Computed properties of Zn4ZrSnSiGeN8 (P1)

Zn4ZrSnSiGeN8 was modelled from Zn2SnGeN4 (Pc; itself made from ZnGeN2 by substitution) by replacing 50% of the Ge by Si in an ordered pattern, then replacing 50% of the Sn by Zr in an ordered pattern.

Method
r2SCAN: meta-GGA DFT (VASP), gave the structure
HSE06: hybrid DFT (VASP), at the r2SCAN geometry
PBE: plane-wave DFT (VASP), relaxed for itself

Computing times, on virtual CPUs of a shared server
Method | k-points | One run
r2SCAN (VASP) | 6×4×4 | not given
r2SCAN (GPAW) | 6×4×4 | 78 min on 8 CPUs
PBE (VASP) | 6×4×4 | not given
GLLB-SC (GPAW) | 6×4×4 | 3.3 min on 8 CPUs
HSE06 (VASP) | 3×3×2 | not given
One run is the wall time to compute the 16-atom cell from scratch, at fixed geometry with those k-points, plus any analysis of its bands, orbitals and charges, which differs between methods.

Properties
Property | r2SCAN | HSE06 | PBE
Band gap (eV) | 2.17 | 3.05 | 1.64
Formation energy (eV/atom) | −0.631 | n/a | −0.432
Volume per atom (Å³) | 12.16 | n/a | 12.50
Harmonic-mean electron mass (m_e) | 0.273 | n/a | 0.252

In r2SCAN the gap is direct.

Stability
At 0 K, the machine-learned potential PET-MAD-S 1.6+D3(BJ) finds no imaginary vibration in a supercell of 64 atoms.

Structure
The crystal is triclinic (P1). Its primitive cell in POSCAR format:
Zn4ZrSnSiGeN8
1.0
-0.0087 -5.2854 -0.0082
5.6457 0.0112 0.007
0.0308 5.2844 6.5302
N Zn Si Ge Zr Sn
8 4 1 1 1 1
Direct
0.5276 0.1809 0.1434
0.7617 0.3759 0.8759
0.5386 0.8159 0.6504
0.7629 0.6418 0.3757
0.0064 0.1718 0.6152
0.2014 0.6714 0.8709
0.9853 0.8163 0.0926
0.227 0.3231 0.3754
0.1207 0.1756 0.1221
0.1261 0.822 0.6256
0.3759 0.3471 0.877
0.3715 0.6592 0.3726
0.8731 0.6681 0.8721
0.8779 0.3318 0.379
0.6154 0.8321 0.119
0.6323 0.1669 0.6332